Relaxed structures: InGaAl2N4

In InGaAl2N4, every In atom was replaced by Sc or Y. Each began in the structure of InGaAl2N4, and the atoms and the lattice relaxed within its symmetry.

InGaAl2N4 (P-42m), relaxed in PBEsol (VASP):
{"group": "P-42m", "cell": {"a": 4.562, "c": 4.546}, "sites": [["Al", "2f", 0, 0.5, 0.5], ["Ga", "1a", 0, 0, 0], ["In", "1d", 0.5, 0.5, 0], ["N", "4n", 0.2359, 0.2359, 0.7252]]}

YGaAl2N4 (P-42m), relaxed in r2SCAN (GPAW):
{"group": "P-42m", "cell": {"a": 4.611, "c": 4.701}, "sites": [["Al", "2f", 0, 0.5, 0.5], ["Ga", "1a", 0, 0, 0], ["N", "4n", 0.2342, 0.2342, 0.7195], ["Y", "1d", 0.5, 0.5, 0]]}

YGaAl2N4 (P-42m), held on the lattice of InGaAl2N4, relaxed in PBEsol (VASP):
{"group": "P-42m", "cell": {"a": 4.562, "c": 4.546}, "sites": [["Al", "2f", 0, 0.5, 0.5], ["Ga", "1a", 0, 0, 0], ["N", "4n", 0.2322, 0.2322, 0.7205], ["Y", "1d", 0.5, 0.5, 0]]}

YGaAl2N4 (P-42m), held on the lattice of InGaAl2N4, relaxed in r2SCAN (GPAW):
{"group": "P-42m", "cell": {"a": 4.567, "c": 4.566}, "sites": [["Al", "2f", 0, 0.5, 0.5], ["Ga", "1a", 0, 0, 0], ["N", "4n", 0.2338, 0.2338, 0.7183], ["Y", "1d", 0.5, 0.5, 0]]}
